Crystal record: Nb3C2P (P63/mmc)

Nb3C2P was derived from Zr3C2P (P63/mmc) by replacing Zr by Nb.

Method
We optimised the atoms and lattice with plane-wave r2SCAN in our DFT code, keeping the symmetry. For comparison we relaxed it with PBEsol (our DFT code).

Computing times, on virtual CPUs of a shared AMD EPYC server
Method | k-points | One run
r2SCAN (our DFT code) | 11×11×2 | 44 s on 1 CPU
PBEsol (our DFT code) | 11×11×2 | 27 s on 1 CPU
revTPSS (VASP) | 11×11×2 | not given
HSE12s (our DFT code) | 10×10×2 | 42 s on 4 CPUs
HSE06 (our DFT code) | 10×10×2 | 41 s on 4 CPUs
One run is the wall time to compute the 12-atom cell from scratch, at fixed geometry with those k-points, plus any analysis of its bands, orbitals and charges, which differs between methods.

The formation energy's elemental references include diamond-cubic C and orthorhombic P. The resistivity is only the part that phonons cause in a perfect, ordered crystal, by the Boltzmann equation with harmonic phonons and no thermal expansion. In tests, half of 74 compounds measured 1.1 to 2 times r2SCAN's value, or 1.2 to 2.1 times PBEsol's, in part from their defects. A quarter measured more, carbides often several times as much, and a few about a third less than was computed. With a mean free path under about 3 nm a real metal's resistivity begins to saturate. That is left out, and may be why PBEsol puts titanium's and vanadium's about 25% high. The mean over directions is the inverse of the mean conductivity, and is near a polycrystal's value.

Structure
The crystal is hexagonal (P63/mmc). Its primitive cell in POSCAR format:
Nb3C2P
1.0
3.2248 0 0
-1.6124 2.7927 0
0 0 16.996
C P Nb
4 2 6
Direct
0.3333 0.6667 0.5755
0.6667 0.3333 0.4245
0.6667 0.3333 0.0755
0.3333 0.6667 0.9245
0 0 0.25
0 0 0.75
0 0 0
0 0 0.5
0.3333 0.6667 0.1474
0.6667 0.3333 0.8526
0.6667 0.3333 0.6474
0.3333 0.6667 0.3526

Properties
Formation energy (eV/atom): r2SCAN gives −0.799, PBEsol gives −0.772
Volume per atom (Å³): r2SCAN gives 12.76, PBEsol gives 12.47
Resistivity from phonons at 300 K (mean over directions), in μΩ cm: PBEsol gives 59.6
Bulk modulus (GPa): PBEsol gives 266

It has no band gap in r2SCAN, and the states at the Fermi level are mainly Nb d. It has none in HSE12s or HSE06 either.

Stability
At 0 K, r2SCAN finds an imaginary vibration in a supercell of 384 atoms, which may only come from too few k-points, though PBEsol finds no imaginary vibration in a supercell of 384 atoms.